HfSi5C6 (R3)

This crystal was built from TiSi5C6 (R3; itself made from SiC by substitution) by replacing Ti by Hf.

VASP relaxed the cell in PBE, with PBE PAW potentials (C, Si, Hf_pv), a 520 eV cutoff, Gaussian smearing of 0.1 eV. A copy was also relaxed with the machine-learned potential PET-OMAD-S.

Computing times, on virtual CPUs of a shared server
Method | k-points | One run
PBE (VASP) | 8×8×8 | 3.5 min on 2 CPUs
PET-OMAD-S | n/a | under 1 s on 1 CPU
One run is the wall time to compute the 12-atom cell from scratch, at fixed geometry with those k-points, plus any analysis of its bands, orbitals and charges, which differs between methods.

The formation energy's elemental references include diamond-cubic C. In PBE, the conduction edge lies off the points of symmetry and was only roughly located, which at times puts the electron mass 10% or more off.

{"space_group": "R3 (No. 146, hexagonal axes)", "abc_angstrom": [5.558, 5.558, 15.184], "angles": [90, 90, 120], "sites": [["C", "9b", 0.3308, 0.2852, 0.2914], ["C", "3a", 0, 0, 0.124], ["C", "3a", 0, 0, 0.7946], ["C", "3a", 0, 0, 0.4678], ["Si", "9b", 0.3318, 0.3177, 0.1672], ["Si", "3a", 0, 0, 0.3367], ["Si", "3a", 0, 0, 0.9988], ["Hf", "3a", 0, 0, 0.6524]]}

Hf has 4 C at 2.15 to 2.16 Å; Si has 4 C at 1.85 to 2.00 Å.

Property | PBE | PET-OMAD-S
Band gap (eV) | 1.35 | n/a
Formation energy (eV/atom) | −0.174 | −0.155
Volume per atom (Å³) | 11.29 | 11.14
Bulk modulus (GPa) | n/a | 194
Harmonic-mean electron mass (m_e) | 0.465 | n/a

In PBE the gap is indirect; the conduction edge is mainly Hf d.

At 0 K, PET-OMAD-S finds no imaginary vibration at the zone centre.